Relaxed structures from a DFT study of La on Y's site in YOF (R-3m)

They can include metastable forms and reference structures, such as a clean host or a free molecule. Learned potentials proposed many of the starting structures, and made any amorphous part.

A periodic cell (F22LaO22Y21), relaxed in r2SCAN:
66
Lattice="7.5924 -6.5752 0 -7.5924 -2.1917 6.2998 -1.8981 -7.6711 -6.2998" pbc="T T T"
F 0.016 -8.771 -5.626
Y 3.783 -13.142 -4.589
Y -1.896 -9.883 -4.584
Y 1.902 -9.863 -4.573
O -1.898 -7.674 -4.071
O 0.014 -10.964 -4.019
O 3.801 -10.951 -4.02
O 1.905 -7.677 -4.014
O -0.003 -13.156 -2.296
O -5.702 -9.867 -2.301
O -1.899 -9.948 -2.316
O 1.899 -9.862 -2.304
O 5.694 -9.855 -2.297
O -3.869 -6.533 -2.318
O 0.071 -6.53 -2.314
Y -3.809 -10.979 -1.737
Y 0.011 -10.982 -1.741
Y 3.783 -10.936 -1.745
Y -5.717 -7.673 -1.746
La -1.899 -7.671 -1.687
Y 1.917 -7.67 -1.737
Y 5.697 -7.673 -1.733
Y 0.011 -4.358 -1.744
F -5.692 -12.058 -0.691
F -1.897 -12.07 -0.681
F 1.881 -12.052 -0.677
F -7.591 -8.763 -0.686
F -3.868 -8.804 -0.655
F 0.067 -8.804 -0.656
F 3.79 -8.766 -0.692
F 1.912 -5.471 -0.674
F 0.001 -2.188 -0.683
F -1.901 -5.399 -0.649
F -1.898 -14.242 0.678
F -3.788 -10.964 0.681
F -0.011 -10.959 0.689
F -5.703 -7.662 0.691
F 1.899 -7.666 0.689
F 5.68 -7.682 0.674
F -3.819 -4.38 0.688
F 0.01 -4.379 0.689
F 3.804 -4.381 0.678
F -1.902 -7.668 0.781
Y -1.899 -12.05 1.729
Y -7.578 -8.756 1.715
Y 3.79 -8.768 1.73
Y -5.7 -5.473 1.73
Y 1.897 -5.482 1.727
Y -3.804 -8.772 1.753
Y 0.006 -8.771 1.757
Y -1.906 -5.471 1.752
O -1.9 -9.863 2.299
O 1.891 -9.862 2.297
O -7.596 -6.563 2.284
O -3.81 -6.571 2.299
O 0.002 -6.569 2.299
O 3.788 -6.581 2.28
O -1.91 -3.291 2.284
O -3.794 -8.766 4.014
O 0.002 -8.765 4.018
O -5.694 -5.471 4.01
O -1.905 -5.486 4.013
Y -3.805 -6.576 4.567
Y -0.004 -6.573 4.569
Y -5.692 -3.285 4.568
F -1.9 -7.672 5.612

A periodic cell (F22LaO22Y21, charge +2), relaxed in r2SCAN:
66
Lattice="7.5924 -6.5752 0 -7.5924 -2.1917 6.2998 -1.8981 -7.6711 -6.2998" pbc="T T T"
F -0.373 -8.551 -5.296
Y 3.597 -13.029 -4.858
Y -1.954 -9.993 -4.56
Y 1.866 -9.817 -4.555
O 0.004 -10.98 -4.039
O 3.748 -10.942 -4.045
O 1.908 -7.646 -4.035
O -2.399 -7.395 -3.653
O -3.419 -6.78 -2.697
O 0 -13.188 -2.28
O -1.855 -9.966 -2.301
O -5.693 -9.888 -2.332
O 5.718 -9.85 -2.313
O 1.917 -9.843 -2.291
O 0.075 -6.576 -2.318
Y 0.059 -11.032 -1.763
Y 3.849 -10.85 -1.776
Y -5.754 -7.77 -1.779
Y 5.73 -7.68 -1.758
Y -3.821 -10.97 -1.712
Y 1.961 -7.661 -1.732
Y 0.011 -4.365 -1.739
La -1.713 -7.785 -1.445
F 2.25 -12.256 -1.009
F -1.903 -12.101 -0.664
F -7.53 -8.803 -0.693
F 3.847 -8.765 -0.702
F 1.876 -5.478 -0.692
F 0.041 -2.223 -0.672
F -5.836 -11.923 -0.588
F 0.178 -8.88 -0.557
F -3.874 -8.715 -0.649
F -1.967 -5.439 -0.645
F 0.135 -11.106 0.576
F 3.715 -4.314 0.582
F -1.892 -14.359 0.674
F -3.781 -10.943 0.664
F 1.938 -7.651 0.699
F -5.748 -7.612 0.688
F 5.768 -7.623 0.669
F -0.039 -4.391 0.701
F -3.863 -4.349 0.672
F -1.874 -7.68 0.904
Y -1.886 -12.061 1.7
Y 3.792 -8.761 1.717
Y -7.513 -8.647 1.734
Y -5.678 -5.465 1.742
Y 1.857 -5.493 1.719
Y -3.788 -8.788 1.758
Y 0.049 -8.767 1.807
Y -1.938 -5.467 1.78
O -1.843 -9.904 2.26
O 1.901 -9.854 2.319
O -3.817 -6.58 2.278
O -0.012 -6.558 2.315
O -7.599 -6.538 2.311
O 3.785 -6.524 2.27
O -1.936 -3.296 2.293
O -3.772 -8.778 3.998
O 0.005 -8.754 4.044
O -5.701 -5.468 3.987
O -1.955 -5.449 4.046
Y -3.847 -6.574 4.517
Y -0.012 -6.556 4.564
Y -5.711 -3.285 4.558
F -1.94 -7.647 5.516

A periodic cell (F22LaO22Y21, charge +4), relaxed in r2SCAN:
66
Lattice="7.5924 -6.5752 0 -7.5924 -2.1917 6.2998 -1.8981 -7.6711 -6.2998" pbc="T T T"
F -0.342 -8.576 -5.291
Y 3.582 -13.025 -4.908
Y 1.857 -9.818 -4.557
O 1.913 -14.187 -3.983
O 0.006 -10.996 -4.023
O 3.744 -10.967 -4.003
O 1.914 -7.645 -4.017
O -2.358 -7.417 -3.67
O -3.339 -6.818 -2.818
O -0.016 -13.186 -2.285
O -5.706 -9.887 -2.322
O -1.853 -9.949 -2.32
O 1.907 -9.823 -2.295
O 5.713 -9.833 -2.325
O 0.059 -6.574 -2.338
Y -3.826 -10.964 -1.702
Y 0.063 -11.03 -1.748
Y 3.833 -10.793 -1.726
Y -5.799 -7.779 -1.73
Y 5.732 -7.663 -1.748
Y 1.962 -7.641 -1.719
Y -0.003 -4.362 -1.738
La -1.689 -7.794 -1.418
F 2.256 -12.255 -1.04
F -1.909 -12.088 -0.676
F -7.559 -8.8 -0.681
F -3.865 -8.702 -0.682
F 3.848 -8.733 -0.695
F -1.994 -5.45 -0.685
F 1.867 -5.479 -0.709
F 0.034 -2.227 -0.671
F -5.829 -11.942 -0.596
F 0.196 -8.87 -0.549
F 0.129 -11.099 0.588
F 3.704 -4.324 0.585
F -1.912 -14.356 0.699
F -3.789 -10.953 0.684
F -5.741 -7.619 0.683
F 1.955 -7.642 0.73
F 5.774 -7.607 0.694
F -0.045 -4.414 0.701
F -3.862 -4.338 0.674
F -1.871 -7.689 0.918
Y -1.887 -12.077 1.692
Y -3.784 -8.793 1.748
Y 3.805 -8.757 1.73
Y -7.5 -8.656 1.711
Y -5.68 -5.46 1.729
Y 1.86 -5.502 1.721
Y -0.043 -2.348 1.709
Y 0.06 -8.776 1.807
Y -1.942 -5.471 1.768
O -1.843 -9.91 2.277
O 1.91 -9.855 2.34
O -3.823 -6.58 2.278
O -0.013 -6.566 2.326
O -7.597 -6.548 2.311
O -1.931 -3.299 2.308
O -3.772 -8.766 3.983
O 0.009 -8.752 4.04
O -5.716 -5.469 3.97
O -1.959 -5.445 4.025
Y -3.86 -6.56 4.516
Y -0.027 -6.548 4.571
Y -5.716 -3.295 4.582
F -1.945 -7.638 5.487

A periodic cell (F22LaO22Y21, charge -2), relaxed in r2SCAN:
66
Lattice="7.5924 -6.5752 0 -7.5924 -2.1917 6.2998 -1.8981 -7.6711 -6.2998" pbc="T T T"
F 0.018 -8.784 -5.656
Y -1.906 -9.924 -4.599
Y 1.855 -9.828 -4.574
Y 3.873 -13.077 -4.513
O -1.908 -7.803 -4.156
O 3.69 -10.876 -4.082
O 0.002 -10.979 -4.019
O 1.904 -7.664 -4.02
O -0.032 -13.15 -2.298
O -5.71 -9.885 -2.295
O -1.906 -9.947 -2.32
O 1.888 -9.876 -2.3
O 5.687 -9.719 -2.254
O -4.005 -6.579 -2.263
O 0.188 -6.573 -2.262
Y 3.874 -10.988 -1.822
La -1.906 -7.558 -1.778
Y -0.098 -4.409 -1.818
Y -3.798 -10.961 -1.722
Y 0.006 -10.964 -1.73
Y -5.771 -7.695 -1.727
Y 1.949 -7.704 -1.738
Y 5.689 -7.621 -1.721
F -5.691 -12.06 -0.694
F -1.906 -12.065 -0.678
F 1.839 -12.04 -0.654
F -7.625 -8.771 -0.678
F -3.863 -8.797 -0.666
F 0.046 -8.792 -0.657
F 3.78 -8.766 -0.677
F 1.929 -5.462 -0.656
F 0 -2.184 -0.684
F -1.913 -5.37 -0.567
F -1.902 -14.23 0.603
F -3.794 -10.943 0.66
F -0.034 -10.927 0.684
F -5.702 -7.668 0.681
F 1.886 -7.668 0.685
F 5.652 -7.69 0.664
F -3.819 -4.369 0.683
F 0.008 -4.402 0.678
F 3.794 -4.386 0.676
F -1.911 -7.655 0.757
Y -3.817 -8.778 1.736
Y -0.023 -8.783 1.735
Y 3.79 -8.753 1.722
Y 1.91 -5.484 1.712
Y -5.669 -5.448 1.716
Y -1.907 -12.144 1.793
Y -7.689 -8.688 1.791
Y -1.91 -5.474 1.762
O -7.501 -6.486 2.223
O -1.915 -9.843 2.293
O 1.881 -9.84 2.291
O -3.801 -6.569 2.3
O -0.008 -6.571 2.288
O 3.768 -6.59 2.283
O -1.929 -3.297 2.289
O 0.002 -8.754 4.008
O -3.797 -8.744 4.012
O -5.696 -5.465 4.011
O -1.909 -5.478 4.019
Y -3.832 -6.567 4.582
Y -0.015 -6.564 4.556
Y -5.712 -3.299 4.572
F -1.901 -7.646 5.624

A periodic cell (F22LaO22Y21, charge -1, atomic moments summing to 0.6 μB), relaxed in r2SCAN:
66
Lattice="7.5924 -6.5752 0 -7.5924 -2.1917 6.2998 -1.8981 -7.6711 -6.2998" pbc="T T T"
F 0.023 -8.78 -5.644
Y 3.832 -13.112 -4.553
Y -1.898 -9.91 -4.597
Y 1.881 -9.848 -4.581
O 3.743 -10.91 -4.055
O -1.9 -7.756 -4.133
O 0.011 -10.974 -4.021
O 1.908 -7.673 -4.024
O -0.017 -13.155 -2.3
O -5.705 -9.877 -2.303
O -1.899 -9.947 -2.322
O 1.901 -9.873 -2.309
O 5.695 -9.778 -2.281
O -3.956 -6.564 -2.295
O 0.156 -6.561 -2.294
Y 3.836 -10.968 -1.788
La -1.9 -7.599 -1.754
Y -0.045 -4.391 -1.786
Y -3.8 -10.969 -1.732
Y 0.012 -10.971 -1.738
Y -5.746 -7.686 -1.737
Y 1.944 -7.693 -1.738
Y 5.698 -7.648 -1.729
F -5.688 -12.059 -0.698
F -1.898 -12.066 -0.684
F 1.867 -12.043 -0.67
F -7.609 -8.772 -0.681
F -3.863 -8.801 -0.664
F 0.06 -8.799 -0.661
F 3.79 -8.775 -0.69
F 1.926 -5.467 -0.668
F 0.003 -2.189 -0.687
F -1.905 -5.381 -0.597
F -1.896 -14.233 0.635
F -3.783 -10.958 0.668
F -0.02 -10.948 0.684
F -5.703 -7.666 0.682
F 1.898 -7.67 0.684
F 5.664 -7.69 0.664
F -3.816 -4.376 0.685
F 0.016 -4.396 0.679
F 3.806 -4.384 0.674
F -1.903 -7.664 0.764
Y -3.806 -8.777 1.738
Y -0.004 -8.778 1.74
Y 3.794 -8.763 1.722
Y -7.63 -8.723 1.749
Y -5.68 -5.461 1.718
Y 1.907 -5.485 1.715
Y -1.898 -12.097 1.758
Y -1.905 -5.475 1.755
O -7.537 -6.522 2.25
O -1.904 -9.857 2.29
O 1.889 -9.853 2.291
O -3.802 -6.572 2.297
O 0.001 -6.572 2.29
O 3.783 -6.586 2.275
O -1.916 -3.297 2.286
O -3.788 -8.757 4.008
O 0.005 -8.761 4.009
O -5.696 -5.474 4.009
O -1.903 -5.485 4.015
Y -3.815 -6.573 4.571
Y -0.007 -6.571 4.559
Y -5.699 -3.295 4.566
F -1.896 -7.662 5.62

A periodic cell (F22LaO22Y21, charge +3, atomic moments summing to 0.9 μB), relaxed in r2SCAN:
66
Lattice="7.5924 -6.5752 0 -7.5924 -2.1917 6.2998 -1.8981 -7.6711 -6.2998" pbc="T T T"
F -0.38 -8.556 -5.232
Y 3.557 -12.999 -4.927
Y 1.859 -9.811 -4.547
O 1.924 -14.173 -3.987
O 0.011 -11.007 -4.035
O 3.744 -10.974 -4.004
O -2.408 -7.39 -3.639
O -3.371 -6.813 -2.794
O -0.021 -13.199 -2.271
O -5.701 -9.884 -2.319
O -1.852 -9.943 -2.325
O 1.908 -9.813 -2.288
O 5.715 -9.84 -2.309
O 0.043 -6.591 -2.345
Y 0.064 -11.037 -1.763
Y 5.742 -7.669 -1.764
Y 0 -4.367 -1.752
Y -3.828 -10.971 -1.711
Y 3.828 -10.764 -1.72
Y -5.822 -7.788 -1.726
Y 1.964 -7.64 -1.735
La -1.664 -7.82 -1.393
F 2.266 -12.257 -1.072
F -1.908 -12.093 -0.67
F -7.555 -8.822 -0.662
F -3.86 -8.698 -0.685
F 3.858 -8.719 -0.677
F -2.01 -5.47 -0.692
F 1.863 -5.489 -0.711
F 0.045 -2.231 -0.662
F -5.845 -11.913 -0.576
F 0.205 -8.884 -0.534
F 0.143 -11.12 0.566
F 3.695 -4.31 0.564
F -1.912 -14.376 0.71
F -3.783 -10.955 0.678
F -5.734 -7.598 0.658
F 1.958 -7.635 0.725
F 5.803 -7.592 0.71
F -0.052 -4.431 0.68
F -3.867 -4.337 0.66
F -1.864 -7.682 0.917
Y -1.882 -12.062 1.703
Y 3.802 -8.757 1.739
Y -7.46 -8.64 1.703
Y -5.677 -5.455 1.744
Y 1.855 -5.505 1.728
Y -0.035 -2.39 1.702
Y -3.768 -8.792 1.757
Y 0.063 -8.767 1.823
Y -1.95 -5.473 1.781
O -1.831 -9.908 2.26
O 1.912 -9.854 2.322
O -5.667 -9.825 2.261
O -3.824 -6.581 2.265
O -0.017 -6.555 2.322
O -7.596 -6.543 2.303
O -1.934 -3.3 2.293
O -3.766 -8.776 3.989
O -5.715 -5.471 3.983
O -1.968 -5.445 4.042
O 0.013 -8.752 4.051
Y -3.862 -6.568 4.497
Y -0.036 -6.552 4.561
Y -5.714 -3.299 4.557
F -1.95 -7.643 5.489

A periodic cell (F22LaO22Y21, charge +2), relaxed in r2SCAN:
66
Lattice="7.5924 -6.5752 0 -7.5924 -2.1917 6.2998 -1.8981 -7.6711 -6.2998" pbc="T T T"
F 0.04 -8.727 -5.546
Y 3.973 -13.014 -4.861
Y 1.913 -9.845 -4.573
Y -1.883 -9.75 -4.536
O -0.067 -10.997 -4.085
O 1.957 -7.655 -3.978
O -1.873 -7.561 -4.011
O 3.859 -10.986 -3.943
O 2.949 -13.664 -3.094
O 0.089 -13.187 -2.276
O -1.831 -9.881 -2.272
O -5.667 -9.818 -2.275
O 1.858 -9.815 -2.324
O 0.118 -6.483 -2.283
O 5.72 -9.867 -2.24
Y 0.111 -4.28 -1.812
Y 0.035 -11.001 -1.73
Y -3.758 -10.946 -1.688
Y 3.738 -10.75 -1.716
Y 5.756 -7.664 -1.721
Y 1.957 -7.608 -1.703
La -1.757 -7.695 -1.629
Y -5.782 -7.747 -1.411
F -3.419 -6.208 -1.133
F -5.676 -12.001 -0.656
F -1.845 -12.032 -0.705
F 1.874 -11.999 -0.656
F 3.802 -8.735 -0.67
F -7.601 -8.784 -0.606
F -3.817 -8.808 -0.591
F 0.177 -8.725 -0.581
F 1.882 -5.347 -0.588
F 0.085 -2.265 -0.587
F -0.75 -4.933 0.1
F -1.812 -14.159 0.635
F -3.748 -10.999 0.735
F 0.004 -10.899 0.699
F 5.755 -7.641 0.665
F -3.682 -4.348 0.69
F 3.886 -4.346 0.677
F -5.663 -7.646 0.791
F -1.844 -7.631 0.832
F 2.067 -7.582 0.785
Y -5.649 -5.423 1.725
Y -1.85 -12.008 1.752
Y -3.741 -8.764 1.812
Y 3.883 -8.827 1.763
Y -7.523 -8.731 1.786
Y 0.074 -8.746 1.786
Y 1.932 -5.467 1.758
Y -1.933 -5.495 1.861
O 3.903 -6.55 2.203
O -1.846 -9.844 2.341
O 1.971 -9.836 2.293
O -3.805 -6.569 2.34
O -7.548 -6.517 2.258
O 0.054 -6.5 2.315
O -1.803 -3.278 2.324
O 0.066 -8.762 4.039
O -5.629 -5.411 3.992
O -3.754 -8.74 4.076
O -1.886 -5.458 4.079
Y 0.049 -6.537 4.543
Y -3.793 -6.538 4.593
Y -5.641 -3.271 4.59
F -1.826 -7.654 5.525

A periodic cell (F22LaO22Y21, charge -2), relaxed in r2SCAN:
66
Lattice="7.5924 -6.5752 0 -7.5924 -2.1917 6.2998 -1.8981 -7.6711 -6.2998" pbc="T T T"
F 0.014 -8.776 -5.633
Y 3.82 -13.124 -4.604
Y -1.899 -9.903 -4.595
Y 1.878 -9.886 -4.59
O -1.882 -7.681 -4.074
O 0.008 -10.961 -4.018
O 3.798 -10.938 -4.021
O 1.901 -7.685 -4.019
O -1.897 -9.936 -2.311
O 1.907 -9.855 -2.309
O 5.692 -9.881 -2.286
O -3.867 -6.533 -2.319
O 0.073 -6.532 -2.301
O -0.001 -13.037 -2.236
O -5.587 -9.939 -2.245
Y -5.814 -7.741 -1.821
Y -3.773 -11.025 -1.732
Y 3.771 -10.953 -1.737
Y 0.014 -10.941 -1.727
La -1.922 -7.673 -1.687
Y 1.913 -7.669 -1.743
Y 5.656 -7.701 -1.715
Y 0.031 -4.345 -1.722
F -5.691 -12.071 -0.674
F -1.907 -12.07 -0.664
F 1.897 -12.042 -0.671
F 3.769 -8.781 -0.681
F 1.909 -5.473 -0.663
F 0.004 -2.211 -0.677
F -7.597 -8.774 -0.609
F -3.858 -8.803 -0.631
F 0.066 -8.788 -0.637
F -1.901 -5.408 -0.646
F 1.902 -7.665 0.614
F -1.877 -14.237 0.67
F -3.793 -10.972 0.688
F -0.028 -10.976 0.684
F -5.715 -7.686 0.681
F 5.695 -7.702 0.665
F -3.811 -4.392 0.674
F 0.009 -4.378 0.677
F 3.804 -4.368 0.677
F -1.912 -7.687 0.781
Y -1.89 -12.041 1.729
Y -7.577 -8.767 1.731
Y -3.788 -8.785 1.745
Y -5.703 -5.526 1.72
Y 0.101 -8.712 1.831
Y 3.696 -8.718 1.803
Y 1.893 -5.593 1.801
Y -1.946 -5.447 1.755
O 1.887 -9.993 2.237
O -0.107 -6.506 2.241
O 3.898 -6.521 2.218
O -1.913 -9.877 2.304
O -7.608 -6.579 2.297
O -3.816 -6.599 2.298
O -1.905 -3.285 2.285
O -3.814 -8.77 4.017
O -5.69 -5.482 4.012
O -1.912 -5.508 4.017
O -0.111 -8.84 4.078
Y 0.091 -6.639 4.496
Y -5.693 -3.179 4.496
Y -3.805 -6.567 4.582
F -1.917 -7.673 5.624

A periodic cell (F44LaO44Y43), relaxed in r2SCAN:
132
Lattice="-1.8981 -1.0959 12.5995 -11.3886 2.1917 -6.2998 3.7962 -10.9587 -6.2998" pbc="T T T"
O -7.593 -8.766 -10.371
O -5.619 -7.629 -8.614
O -7.591 -4.381 -8.599
La -7.593 -8.764 -7.996
Y -3.765 -8.766 -8.041
Y -5.676 -5.457 -8.038
F -1.893 -9.864 -6.985
F -3.782 -6.569 -6.975
F -9.492 -3.285 -6.984
F -7.592 -6.495 -6.946
F -3.788 -8.76 -5.607
F -0.006 -8.763 -5.615
F -9.501 -5.476 -5.602
F -5.681 -5.475 -5.605
F -1.893 -5.475 -5.609
F -7.586 -2.201 -5.618
F -9.48 1.087 -5.62
F -7.593 -8.769 -5.51
Y -1.904 -9.861 -4.566
Y 1.881 -9.854 -4.581
Y -3.791 -6.573 -4.561
Y -0.002 -6.57 -4.565
Y -9.489 -3.295 -4.567
Y -5.688 -3.29 -4.565
Y -7.585 -0.008 -4.571
Y -5.686 -9.869 -4.539
Y -7.591 -6.565 -4.542
O -5.685 -7.668 -4
O -1.895 -7.669 -4.003
O 1.898 -7.659 -4.014
O -7.588 -4.382 -4.001
O -3.79 -4.381 -4.003
O -9.482 -1.104 -4.019
O -5.687 -1.101 -4.012
O -5.692 -9.866 -2.279
O -1.91 -9.861 -2.292
O 1.823 -9.82 -2.312
O -7.591 -6.573 -2.281
O -3.791 -6.573 -2.286
O -0.005 -6.567 -2.29
O -9.488 -3.297 -2.293
O -5.693 -3.288 -2.292
O -1.899 -3.286 -2.287
O -11.389 -0.084 -2.311
O -7.588 -0.005 -2.302
O -3.797 0.001 -2.289
Y -9.495 -7.667 -1.728
Y -5.688 -7.669 -1.734
Y -1.897 -7.67 -1.73
Y 1.881 -7.648 -1.735
Y -7.589 -4.382 -1.729
Y -3.796 -4.383 -1.733
Y -0.003 -4.381 -1.734
Y -9.479 -1.123 -1.739
Y -5.695 -1.096 -1.738
Y -1.906 -1.099 -1.724
F -7.59 -8.766 -0.689
F -3.795 -8.768 -0.684
F -0.013 -8.758 -0.673
F -9.492 -5.474 -0.686
F -5.694 -5.479 -0.686
F -1.899 -5.478 -0.682
F -7.591 -2.194 -0.687
F -3.804 -2.195 -0.687
F -0.003 -2.196 -0.685
F -9.418 1.058 -0.65
F -0.009 -10.951 0.698
F -9.492 -7.659 0.682
F -5.691 -7.668 0.681
F -1.904 -7.668 0.691
F -7.594 -4.378 0.682
F -3.802 -4.386 0.682
F -0.002 -4.39 0.685
F -9.494 -1.104 0.692
F -5.704 -1.095 0.681
F -1.913 -1.101 0.682
Y -7.577 -8.76 1.715
Y -3.795 -8.769 1.733
Y -0.004 -8.763 1.741
Y -9.492 -5.469 1.729
Y -5.695 -5.474 1.73
Y -1.905 -5.482 1.735
Y -11.39 -2.194 1.739
Y -7.597 -2.191 1.734
Y -3.806 -2.195 1.729
Y -0.004 -2.209 1.719
O -5.685 -9.872 2.279
O -1.9 -9.862 2.296
O 1.891 -9.857 2.304
O -7.594 -6.563 2.281
O -3.803 -6.577 2.292
O -0.006 -6.571 2.297
O -9.492 -3.285 2.293
O -5.702 -3.287 2.287
O -1.913 -3.294 2.282
O -11.39 -0.008 2.303
O -7.593 -0.002 2.299
O -3.811 -0.006 2.284
O -3.786 -8.766 4.007
O -0.004 -8.763 4.016
O -5.688 -5.47 4.005
O -1.906 -5.489 4.009
O -11.389 -2.197 4.014
O -7.591 -2.193 4.008
O -3.801 -2.191 3.999
Y -1.896 -9.862 4.566
Y -3.8 -6.58 4.567
Y -0.003 -6.574 4.569
Y -9.489 -3.29 4.563
Y -5.691 -3.282 4.562
Y -1.912 -3.314 4.56
Y -11.389 -0.007 4.571
Y -7.592 -0.005 4.572
Y -3.826 0.006 4.564
F -0.005 -10.957 5.616
F -1.9 -7.671 5.618
F -7.585 -4.379 5.613
F -3.799 -4.387 5.617
F -0.002 -4.396 5.623
F -9.486 -1.103 5.612
F -5.697 -1.097 5.617
F -1.97 -1.136 5.652
F -0.003 -6.573 6.987
F -5.69 -3.287 6.985
F -1.898 -3.296 6.994
F -7.588 -0.003 6.984
Y -3.794 -4.383 8.039
Y -5.693 -1.094 8.037
Y -1.908 -1.1 8.064
O -1.899 -5.479 8.597
O -3.799 -2.193 8.603
O -1.903 -1.098 10.324

A periodic cell (F44LaO44Y43, charge +2), relaxed in r2SCAN:
132
Lattice="-1.8981 -1.0959 12.5995 -11.3886 2.1917 -6.2998 3.7962 -10.9587 -6.2998" pbc="T T T"
O -8.121 -8.474 -9.911
O -5.606 -7.675 -8.617
O -7.567 -4.373 -8.595
Y -3.712 -8.784 -8.045
Y -5.655 -5.456 -8.024
La -7.403 -8.882 -7.722
F -1.901 -9.878 -6.998
F -3.775 -6.581 -6.988
F -9.479 -3.304 -6.986
F -7.642 -6.544 -6.95
F -0.102 -8.708 -5.686
F -3.77 -8.747 -5.583
F -9.517 -5.476 -5.61
F -5.692 -5.507 -5.619
F -1.891 -5.476 -5.62
F -7.567 -2.216 -5.622
F -7.562 -8.792 -5.38
F -9.874 1.308 -5.282
Y 1.687 -9.741 -4.838
Y -1.95 -9.854 -4.553
Y -3.786 -6.574 -4.561
Y -0.027 -6.526 -4.57
Y -9.469 -3.331 -4.553
Y -5.68 -3.296 -4.556
Y -5.662 -9.89 -4.466
Y -7.57 -6.559 -4.509
Y -7.575 -0.034 -4.535
O -5.665 -7.67 -3.974
O -1.883 -7.667 -3.992
O 1.856 -7.669 -4.02
O -7.57 -4.393 -3.987
O -3.789 -4.387 -4.005
O -9.481 -1.142 -4.026
O -5.693 -1.11 -4
O 2.241 -10.063 -2.653
O -1.911 -9.871 -2.253
O -7.579 -6.581 -2.263
O -3.771 -6.576 -2.282
O 0.013 -6.555 -2.272
O -9.467 -3.33 -2.275
O -5.68 -3.291 -2.273
O -1.9 -3.287 -2.284
O -11.35 -0.084 -2.309
O -7.584 -0.021 -2.301
O -3.8 -0.007 -2.298
O -5.684 -9.878 -2.248
Y -1.89 -7.658 -1.751
Y 1.941 -7.559 -1.755
Y -9.469 -7.67 -1.735
Y -5.668 -7.668 -1.723
Y -7.564 -4.394 -1.705
Y -3.788 -4.391 -1.728
Y -0.007 -4.37 -1.737
Y -9.443 -1.18 -1.727
Y -5.683 -1.107 -1.723
Y -1.911 -1.119 -1.737
F 0.342 -8.962 -0.953
F -7.554 -8.794 -0.661
F -3.797 -8.748 -0.66
F -5.678 -5.492 -0.676
F -1.907 -5.476 -0.672
F -7.585 -2.199 -0.668
F -3.766 -2.169 -0.652
F 0.032 -2.22 -0.657
F -9.49 -5.529 -0.647
F -9.299 0.978 -0.567
F -1.751 -7.747 0.594
F -0.027 -10.938 0.689
F -9.494 -7.787 0.707
F -5.696 -7.652 0.711
F -7.586 -4.382 0.691
F -3.81 -4.367 0.693
F 0.005 -4.406 0.698
F -9.504 -1.133 0.73
F -5.7 -1.093 0.7
F -1.817 -1.042 0.705
Y -3.764 -8.781 1.704
Y -7.48 -8.658 1.732
Y -9.487 -5.462 1.729
Y -5.666 -5.452 1.73
Y -1.892 -5.513 1.724
Y -0.041 -2.353 1.742
Y -11.383 -2.198 1.747
Y -3.812 -2.198 1.729
Y 0.034 -8.78 1.754
Y -7.603 -2.196 1.757
O -5.656 -9.873 2.249
O -1.895 -9.864 2.279
O 1.911 -9.866 2.311
O -3.761 -6.598 2.253
O 0.001 -6.579 2.305
O -7.583 -6.535 2.294
O -9.485 -3.304 2.309
O -5.705 -3.276 2.309
O -1.928 -3.323 2.287
O -11.397 -0.018 2.34
O -7.586 -0.015 2.33
O -3.824 0.04 2.284
O -3.783 -8.764 3.986
O 0.013 -8.771 3.998
O -5.667 -5.488 3.996
O -1.897 -5.486 4.006
O -11.382 -2.206 4.022
O -3.791 -2.222 3.993
O -7.62 -2.181 4.062
Y -1.907 -9.853 4.507
Y -3.78 -6.585 4.558
Y 0.001 -6.587 4.573
Y -9.492 -3.279 4.586
Y -5.703 -3.309 4.577
Y -1.909 -3.339 4.578
Y -3.873 -0.094 4.551
Y -11.413 -0.005 4.57
Y -7.597 0 4.611
F -0.044 -10.934 5.537
F -1.886 -7.659 5.598
F -7.567 -4.413 5.611
F -3.793 -4.384 5.616
F 0.007 -4.404 5.618
F -5.661 -1.12 5.593
F -1.96 -1.064 5.651
F -9.636 -1.03 5.73
F 0.001 -6.577 7
F -5.694 -3.286 6.986
F -1.885 -3.27 6.978
F -7.564 -0.038 6.969
Y -3.804 -4.385 8.03
Y -5.695 -1.109 8.04
Y -1.926 -1.112 8.089
O -1.909 -5.465 8.595
O -3.801 -2.202 8.601
O -1.916 -1.102 10.34
